Crystal record: TaVW4 (P4/mmm)

The starting structure is a calculated one from the Alexandria database (agm003750185).

How was it computed?
r2SCAN: meta-GGA DFT (our DFT code), gave the structure
PBEsol: plane-wave DFT (our DFT code), relaxed for itself
HSE12+SOC: hybrid DFT (our DFT code), at the r2SCAN geometry
MACE-MPA-0: machine-learned potential, relaxed for itself

Computing times, on virtual CPUs of a shared AMD EPYC server
Method | k-points | One run
r2SCAN (our DFT code) | 12×12×4 | 40 s on 1 CPU
r2SCAN (VASP) | 12×12×4 | not given
PBEsol (our DFT code) | 12×12×4 | 23 s on 1 CPU
r2SCAN+SOC (our DFT code) | 12×12×4 | 70 s on 1 CPU
HSE06 (our DFT code) | 11×11×4 | 29 s on 6 CPUs
HSE12+SOC (our DFT code) | 11×11×4 | 1.8 min on 16 CPUs
MACE-MPA-0 | n/a | under 1 s on 1 CPU
One run is the wall time to compute the 6-atom cell from scratch, at fixed geometry with those k-points, plus any analysis of its bands, orbitals and charges, which differs between methods.

HSE12+SOC tends to make a metal's bands too wide and its moments too large, so a GGA is often nearer to measurement. HSE12 is a refit of the screened hybrid HSE06, with more exact exchange. The density of states is a broadened average over interpolated bands, and can be 20% or more from the value at the Fermi level itself.

Where are the atoms?
data_TaVW4
_symmetry_space_group_name_H-M 'P4/mmm'
_symmetry_Int_Tables_number 123
_cell_length_a 3.155
_cell_length_b 3.155
_cell_length_c 9.476
_cell_angle_alpha 90
_cell_angle_beta 90
_cell_angle_gamma 90
loop_
_atom_site_label
_atom_site_fract_x
_atom_site_fract_y
_atom_site_fract_z
V1 0.5 0.5 0.5
Ta1 0 0 0
W1 0 0 0.339
W2 0.5 0.5 0.1751

What is known of its stability?
At 0 K, PBEsol finds no imaginary vibration at the zone centre.

What does the calculation predict?
Property | r2SCAN | PBEsol | HSE12+SOC | MACE-MPA-0
Formation energy (eV/atom) | −0.097 | −0.097 | n/a | −0.096
Volume per atom (Å³) | 15.72 | 15.48 | n/a | 16.04
Bulk modulus (GPa) | n/a | 282 | n/a | 321
Density of states at E_F (states/eV per atom) | 0.42 | 0.40 | 0.35 | n/a
Shear modulus (GPa) | n/a | 127 | n/a | 108
Debye temperature from elasticity (K) | n/a | 361 | n/a | 337
Highest phonon at Γ (cm⁻¹) | n/a | 310 | n/a | 273

It has no band gap in r2SCAN, and the states at the Fermi level are mainly W d and V d. It has none in HSE06 or HSE12+SOC either.